Relaxed structures: Ba2CuO3

Biaxial strain was applied to Ba2CuO3 in the (001) plane. Positive strain is tensile. Indices refer to the conventional cell of the ordered crystal (Immm). The atoms and the rest of the lattice relaxed, so that the only stress is the imposed one.

Ba2CuO3 (Immm), -0.8% biaxial strain in the (001) plane, relaxed in r2SCAN (VASP):
{"group": "Immm", "cell": {"a": 3.766, "b": 4.084, "c": 13.151}, "sites": [["Ba", "4j", 0, 0.5, 0.3545], ["Cu", "2d", 0, 0.5, 0], ["O", "2a", 0, 0, 0], ["O", "4j", 0, 0.5, 0.1467]]}

Ba2CuO3 (Immm), -0.8% biaxial strain in the (001) plane, relaxed in PBEsol (VASP):
{"group": "Immm", "cell": {"a": 3.732, "b": 4.056, "c": 12.996}, "sites": [["Ba", "4j", 0, 0.5, 0.3542], ["Cu", "2d", 0, 0.5, 0], ["O", "2a", 0, 0, 0], ["O", "4j", 0, 0.5, 0.1476]]}

Ba2CuO3 (Immm), -1.6% biaxial strain in the (001) plane, relaxed in r2SCAN (VASP):
{"group": "Immm", "cell": {"a": 3.736, "b": 4.051, "c": 13.236}, "sites": [["Ba", "4j", 0, 0.5, 0.3545], ["Cu", "2d", 0, 0.5, 0], ["O", "2a", 0, 0, 0], ["O", "4j", 0, 0.5, 0.1463]]}

Ba2CuO3 (Immm), -1.6% biaxial strain in the (001) plane, relaxed in PBEsol (VASP):
{"group": "Immm", "cell": {"a": 3.702, "b": 4.023, "c": 13.08}, "sites": [["Ba", "4j", 0, 0.5, 0.3542], ["Cu", "2d", 0, 0.5, 0], ["O", "2a", 0, 0, 0], ["O", "4j", 0, 0.5, 0.1472]]}

Ba2CuO3 (Immm), -2.4% biaxial strain in the (001) plane, relaxed in r2SCAN (VASP):
{"group": "Immm", "cell": {"a": 3.706, "b": 4.018, "c": 13.326}, "sites": [["Ba", "4j", 0, 0.5, 0.3544], ["Cu", "2d", 0, 0.5, 0], ["O", "2a", 0, 0, 0], ["O", "4j", 0, 0.5, 0.1459]]}

Ba2CuO3 (Immm), -2.4% biaxial strain in the (001) plane, relaxed in PBEsol (VASP):
{"group": "Immm", "cell": {"a": 3.672, "b": 3.99, "c": 13.17}, "sites": [["Ba", "4j", 0, 0.5, 0.3542], ["Cu", "2d", 0, 0.5, 0], ["O", "2a", 0, 0, 0], ["O", "4j", 0, 0.5, 0.1468]]}

Ba2CuO3 (Immm), -2.4% biaxial strain in the (001) plane, other dimensions held, relaxed in r2SCAN (VASP):
{"group": "Immm", "cell": {"a": 3.706, "b": 4.018, "c": 13.068}, "sites": [["Ba", "4j", 0, 0.5, 0.3538], ["Cu", "2d", 0, 0.5, 0], ["O", "2a", 0, 0, 0], ["O", "4j", 0, 0.5, 0.1473]]}

Ba2CuO3 (Immm), -2.4% biaxial strain in the (001) plane, other dimensions held, relaxed in PBEsol (VASP):
{"group": "Immm", "cell": {"a": 3.672, "b": 3.99, "c": 12.917}, "sites": [["Ba", "4j", 0, 0.5, 0.3536], ["Cu", "2d", 0, 0.5, 0], ["O", "2a", 0, 0, 0], ["O", "4j", 0, 0.5, 0.1482]]}
